Relaxed structures: GaAs

The crystal structure of GaAs was changed from zinc blende to wurtzite, R-3m or NiAs type. The composition was held, and the atoms and the lattice relaxed within each structure's symmetry.

GaAs (F-43m), relaxed in PBE (GPAW):
{"group": "F-43m", "cell": {"a": 5.768}, "sites": [["As", "4c", 0.25, 0.25, 0.25], ["Ga", "4a", 0, 0, 0]]}

GaAs (F-43m), relaxed in PBEsol (CP2K):
{"group": "F-43m", "cell": {"a": 5.703}, "sites": [["As", "4c", 0.25, 0.25, 0.25], ["Ga", "4a", 0, 0, 0]]}

GaAs (R-3m), relaxed in PBE (GPAW):
{"group": "R-3m", "cell": {"a": 4.086, "c": 20.226}, "sites": [["As", "6c", 0, 0, 0.0613], ["Ga", "6c", 0, 0, 0.438]]}

GaAs (P63/mmc), relaxed in PBE (GPAW):
{"group": "P6_3/mmc", "cell": {"a": 3.781, "c": 6.424}, "sites": [["As", "2c", "1/3", "2/3", 0.25], ["Ga", "2a", 0, 0, 0]]}

GaAs (P63/mmc), relaxed in PBEsol (CP2K):
{"group": "P6_3/mmc", "cell": {"a": 3.724, "c": 6.427}, "sites": [["As", "2c", "1/3", "2/3", 0.25], ["Ga", "2a", 0, 0, 0]]}
